Relaxed structures: MoRh

Films of MoRh with (001) faces were cut to different thicknesses. Each has the bulk's composition, and bare surfaces. The in-plane lattice was held at the bulk's, and all atoms relaxed.

The (001) surface of MoRh (Pmma), 4.8 Å film, relaxed in r2SCAN:
4
Lattice="4.4026 0 0 0 2.7341 0 0 0 16.1242" pbc="T T F"
Rh 3.302 1.367 6.608
Mo 1.101 0 7.26
Mo 3.302 0 8.864
Rh 1.101 1.367 9.517

The (001) surface of MoRh (Pmma), 4.8 Å film, relaxed in PBEsol:
4
Lattice="4.3817 0 0 0 2.7211 0 0 0 16.1242" pbc="T T F"
Rh 3.286 1.361 6.618
Mo 1.095 0 7.26
Mo 3.286 0 8.864
Rh 1.095 1.361 9.507

The (001) surface of MoRh (Pmma), 9.6 Å film, relaxed in r2SCAN:
8
Lattice="4.4026 0 0 0 2.7341 0 0 0 20.9045" pbc="T T F"
Rh 3.302 1.367 6.548
Mo 1.101 0 7.255
Mo 3.302 0 8.852
Rh 1.101 1.367 9.614
Rh 3.302 1.367 11.29
Mo 1.101 0 12.053
Mo 3.302 0 13.65
Rh 1.101 1.367 14.356

The (001) surface of MoRh (Pmma), 9.6 Å film, relaxed in PBEsol:
8
Lattice="4.3817 0 0 0 2.7211 0 0 0 20.9045" pbc="T T F"
Rh 3.286 1.361 6.587
Mo 1.095 0 7.266
Mo 3.286 0 8.868
Rh 1.095 1.361 9.619
Rh 3.286 1.361 11.285
Mo 1.095 0 12.037
Mo 3.286 0 13.638
Rh 1.095 1.361 14.318

The (001) surface of MoRh (Pmma), 14.3 Å film, relaxed in r2SCAN:
12
Lattice="4.4026 0 0 0 2.7341 0 0 0 25.6847" pbc="T T F"
Rh 3.302 1.367 6.526
Mo 1.101 0 7.249
Mo 3.302 0 8.848
Rh 1.101 1.367 9.59
Rh 3.302 1.367 11.263
Mo 1.101 0 12.028
Mo 3.302 0 13.656
Rh 1.101 1.367 14.422
Rh 3.302 1.367 16.094
Mo 1.101 0 16.837
Mo 3.302 0 18.436
Rh 1.101 1.367 19.159

The (001) surface of MoRh (Pmma), 14.3 Å film, relaxed in PBEsol:
12
Lattice="4.3817 0 0 0 2.7211 0 0 0 25.6847" pbc="T T F"
Rh 3.286 1.361 6.58
Mo 1.095 0 7.276
Mo 3.286 0 8.877
Rh 1.095 1.361 9.614
Rh 3.286 1.361 11.274
Mo 1.095 0 12.031
Mo 3.286 0 13.653
Rh 1.095 1.361 14.411
Rh 3.286 1.361 16.071
Mo 1.095 0 16.808
Mo 3.286 0 18.409
Rh 1.095 1.361 19.104

The (001) surface of MoRh (Pmma), 19.1 Å film, relaxed in r2SCAN:
16
Lattice="4.4026 0 0 0 2.7341 0 0 0 30.4649" pbc="T T F"
Rh 3.302 1.367 6.511
Mo 1.101 0 7.228
Mo 3.302 0 8.829
Rh 1.101 1.367 9.574
Rh 3.302 1.367 11.245
Mo 1.101 0 12.014
Mo 3.302 0 13.649
Rh 1.101 1.367 14.401
Rh 3.302 1.367 16.064
Mo 1.101 0 16.816
Mo 3.302 0 18.451
Rh 1.101 1.367 19.22
Rh 3.302 1.367 20.891
Mo 1.101 0 21.636
Mo 3.302 0 23.237
Rh 1.101 1.367 23.954

The (001) surface of MoRh (Pmma), 19.1 Å film, relaxed in PBEsol:
16
Lattice="4.3817 0 0 0 2.7211 0 0 0 30.4649" pbc="T T F"
Rh 3.286 1.361 6.582
Mo 1.095 0 7.272
Mo 3.286 0 8.875
Rh 1.095 1.361 9.613
Rh 3.286 1.361 11.273
Mo 1.095 0 12.033
Mo 3.286 0 13.661
Rh 1.095 1.361 14.407
Rh 3.286 1.361 16.058
Mo 1.095 0 16.803
Mo 3.286 0 18.432
Rh 1.095 1.361 19.192
Rh 3.286 1.361 20.852
Mo 1.095 0 21.59
Mo 3.286 0 23.193
Rh 1.095 1.361 23.883
